Relaxed structures: Ni6In5Sn

Shear strain was applied to Ni6In5Sn between [0001] and [1-100]. The strain is the decrease of the right angle between them, in hundredths of a radian. Indices refer to the conventional cell of the ordered crystal (R32). On the hexagonal axes of the simpler crystal in which In and Sn aren't told apart, [0001] is of the type <0001> and [1-100] is of the type <11-20>. Only the atoms relaxed in the strained cells.

Ni6In5Sn (R32), relaxed in HSE03:
{"group": "R32", "cell": {"a": 6.807, "c": 15.554}, "sites": [["In", "6c", 0, 0, 0.166], ["In", "9d", 0, 0.6718, 0], ["Ni", "18f", 0.0025, 0.3282, 0.4173], ["Sn", "3b", 0, 0, 0.5]]}

Ni6In5Sn (R32), relaxed in HSE06:
{"group": "R32", "cell": {"a": 6.785, "c": 15.598}, "sites": [["In", "6c", 0, 0, 0.1659], ["In", "9d", 0, 0.672, 0], ["Ni", "18f", 0.0027, 0.3282, 0.4173], ["Sn", "3b", 0, 0, 0.5]]}

Ni6In5Sn (R32), +0.75% shear strain between [0001] and [1-100], relaxed in r2SCAN:
{"group": "C2", "cell": {"a": 10.874, "b": 6.884, "c": 6.4, "beta": 120.17}, "sites": [["In", "2a", 0, 0.9209, 0], ["In", "4c", 0.1645, 0.4146, 0.3292], ["In", "4c", 0.1664, 0.25, 0.8337], ["Ni", "4c", 0.0813, 0.5873, 0.9117], ["Ni", "4c", 0.0839, 0.0778, 0.4189], ["Ni", "4c", 0.2464, 0.5849, 0.744], ["Sn", "2b", 0, 0.75, 0.5]]}

Ni6In5Sn (R32), +0.75% shear strain between [0001] and [1-100], relaxed in PBEsol:
{"group": "C2", "cell": {"a": 10.792, "b": 6.858, "c": 6.359, "beta": 119.96}, "sites": [["In", "2a", 0, 0.9208, 0], ["In", "4c", 0.1646, 0.4146, 0.3292], ["In", "4c", 0.1663, 0.25, 0.8337], ["Ni", "4c", 0.0815, 0.5872, 0.9122], ["Ni", "4c", 0.084, 0.0781, 0.4189], ["Ni", "4c", 0.2467, 0.5847, 0.7442], ["Sn", "2b", 0, 0.75, 0.5]]}

Ni6In5Sn (R32), +0.75% shear strain between [0001] and [1-100], relaxed in r2SCAN+rVV10:
{"group": "C2", "cell": {"a": 10.84, "b": 6.846, "c": 6.375, "beta": 120.3}, "sites": [["In", "2a", 0, 0.9207, 0], ["In", "4c", 0.1646, 0.4146, 0.3293], ["In", "4c", 0.1663, 0.25, 0.8337], ["Ni", "4c", 0.0814, 0.5871, 0.912], ["Ni", "4c", 0.0839, 0.0781, 0.4188], ["Ni", "4c", 0.2466, 0.5848, 0.7442], ["Sn", "2b", 0, 0.75, 0.5]]}

Ni6In5Sn (R32), +0.75% shear strain between [0001] and [1-100], relaxed in HSE03:
{"group": "C2", "cell": {"a": 11.118, "b": 6.807, "c": 6.483, "beta": 121.99}, "sites": [["In", "2a", 0, 0.9218, 0], ["In", "4c", 0.164, 0.4141, 0.3283], ["In", "4c", 0.166, 0.2501, 0.8339], ["Ni", "4c", 0.0815, 0.5883, 0.9111], ["Ni", "4c", 0.084, 0.0769, 0.42], ["Ni", "4c", 0.2455, 0.5848, 0.7431], ["Sn", "2b", 0, 0.7499, 0.5]]}

Ni6In5Sn (R32), +0.75% shear strain between [0001] and [1-100], relaxed in HSE06:
{"group": "C2", "cell": {"a": 11.14, "b": 6.785, "c": 6.487, "beta": 122.27}, "sites": [["In", "2a", 0, 0.922, 0], ["In", "4c", 0.1639, 0.414, 0.3281], ["In", "4c", 0.1659, 0.2501, 0.834], ["Ni", "4c", 0.0815, 0.5885, 0.9111], ["Ni", "4c", 0.0841, 0.0768, 0.4202], ["Ni", "4c", 0.2454, 0.5847, 0.7429], ["Sn", "2b", 0, 0.7499, 0.5]]}

Ni6In5Sn (R32), +1.5% shear strain between [0001] and [1-100], relaxed in r2SCAN:
{"group": "C2", "cell": {"a": 10.902, "b": 6.884, "c": 6.377, "beta": 120.07}, "sites": [["In", "2a", 0, 0.9208, 0], ["In", "4c", 0.1645, 0.4145, 0.3292], ["In", "4c", 0.1664, 0.2501, 0.8337], ["Ni", "4c", 0.0813, 0.5872, 0.9117], ["Ni", "4c", 0.084, 0.0778, 0.419], ["Ni", "4c", 0.2464, 0.585, 0.744], ["Sn", "2b", 0, 0.75, 0.5]]}

Ni6In5Sn (R32), +1.5% shear strain between [0001] and [1-100], relaxed in PBEsol:
{"group": "C2", "cell": {"a": 10.82, "b": 6.858, "c": 6.335, "beta": 119.86}, "sites": [["In", "2a", 0, 0.9208, 0], ["In", "4c", 0.1645, 0.4145, 0.3293], ["In", "4c", 0.1663, 0.2501, 0.8338], ["Ni", "4c", 0.0815, 0.5871, 0.9122], ["Ni", "4c", 0.0841, 0.0781, 0.4191], ["Ni", "4c", 0.2466, 0.5848, 0.7442], ["Sn", "2b", 0, 0.75, 0.5]]}

Ni6In5Sn (R32), +1.5% shear strain between [0001] and [1-100], relaxed in r2SCAN+rVV10:
{"group": "C2", "cell": {"a": 10.868, "b": 6.846, "c": 6.352, "beta": 120.2}, "sites": [["In", "2a", 0, 0.9207, 0], ["In", "4c", 0.1646, 0.4146, 0.3294], ["In", "4c", 0.1664, 0.2501, 0.8337], ["Ni", "4c", 0.0815, 0.5871, 0.9121], ["Ni", "4c", 0.084, 0.078, 0.419], ["Ni", "4c", 0.2466, 0.5849, 0.7442], ["Sn", "2b", 0, 0.75, 0.5]]}

Ni6In5Sn (R32), +1.5% shear strain between [0001] and [1-100], relaxed in HSE03:
{"group": "C2", "cell": {"a": 11.145, "b": 6.807, "c": 6.459, "beta": 121.88}, "sites": [["In", "2a", 0, 0.9218, 0], ["In", "4c", 0.164, 0.414, 0.3283], ["In", "4c", 0.1659, 0.2501, 0.8339], ["Ni", "4c", 0.0815, 0.5883, 0.9112], ["Ni", "4c", 0.0841, 0.0768, 0.4202], ["Ni", "4c", 0.2455, 0.585, 0.7431], ["Sn", "2b", 0, 0.7499, 0.5]]}

Ni6In5Sn (R32), +1.5% shear strain between [0001] and [1-100], relaxed in HSE06:
{"group": "C2", "cell": {"a": 11.168, "b": 6.785, "c": 6.463, "beta": 122.17}, "sites": [["In", "2a", 0, 0.922, 0], ["In", "4c", 0.1638, 0.4139, 0.3281], ["In", "4c", 0.1658, 0.2502, 0.834], ["Ni", "4c", 0.0816, 0.5885, 0.9113], ["Ni", "4c", 0.0842, 0.0767, 0.4204], ["Ni", "4c", 0.2454, 0.5848, 0.743], ["Sn", "2b", 0, 0.7498, 0.5]]}

Ni6In5Sn (R32), +2.25% shear strain between [0001] and [1-100], relaxed in r2SCAN:
{"group": "C2", "cell": {"a": 10.93, "b": 6.884, "c": 6.353, "beta": 119.96}, "sites": [["In", "2a", 0, 0.9208, 0], ["In", "4c", 0.1645, 0.4144, 0.3292], ["In", "4c", 0.1664, 0.2502, 0.8337], ["Ni", "4c", 0.0813, 0.5871, 0.9118], ["Ni", "4c", 0.0841, 0.0777, 0.4192], ["Ni", "4c", 0.2464, 0.5851, 0.7439], ["Sn", "2b", 0, 0.75, 0.5]]}

Ni6In5Sn (R32), +2.25% shear strain between [0001] and [1-100], relaxed in PBEsol:
{"group": "C2", "cell": {"a": 10.848, "b": 6.858, "c": 6.312, "beta": 119.75}, "sites": [["In", "2a", 0, 0.9208, 0], ["In", "4c", 0.1645, 0.4144, 0.3293], ["In", "4c", 0.1663, 0.2502, 0.8338], ["Ni", "4c", 0.0815, 0.5871, 0.9123], ["Ni", "4c", 0.0841, 0.0781, 0.4192], ["Ni", "4c", 0.2466, 0.5848, 0.7442], ["Sn", "2b", 0, 0.75, 0.5]]}

Ni6In5Sn (R32), +2.25% shear strain between [0001] and [1-100], relaxed in r2SCAN+rVV10:
{"group": "C2", "cell": {"a": 10.895, "b": 6.846, "c": 6.329, "beta": 120.09}, "sites": [["In", "2a", 0, 0.9207, 0], ["In", "4c", 0.1646, 0.4145, 0.3294], ["In", "4c", 0.1664, 0.2502, 0.8337], ["Ni", "4c", 0.0815, 0.587, 0.9121], ["Ni", "4c", 0.0841, 0.078, 0.4192], ["Ni", "4c", 0.2466, 0.585, 0.7442], ["Sn", "2b", 0, 0.75, 0.5]]}

Ni6In5Sn (R32), +2.25% shear strain between [0001] and [1-100], relaxed in HSE03:
{"group": "C2", "cell": {"a": 11.173, "b": 6.807, "c": 6.436, "beta": 121.78}, "sites": [["In", "2a", 0, 0.9217, 0], ["In", "4c", 0.1639, 0.414, 0.3284], ["In", "4c", 0.1659, 0.2503, 0.8339], ["Ni", "4c", 0.0816, 0.5882, 0.9114], ["Ni", "4c", 0.0842, 0.0767, 0.4204], ["Ni", "4c", 0.2455, 0.5851, 0.7431], ["Sn", "2b", 0, 0.7499, 0.5]]}

Ni6In5Sn (R32), +2.25% shear strain between [0001] and [1-100], relaxed in HSE06:
{"group": "C2", "cell": {"a": 11.196, "b": 6.785, "c": 6.44, "beta": 122.07}, "sites": [["In", "2a", 0, 0.922, 0], ["In", "4c", 0.1638, 0.4138, 0.3282], ["In", "4c", 0.1658, 0.2503, 0.8339], ["Ni", "4c", 0.0816, 0.5884, 0.9114], ["Ni", "4c", 0.0843, 0.0765, 0.4206], ["Ni", "4c", 0.2454, 0.585, 0.743], ["Sn", "2b", 0, 0.7498, 0.5]]}
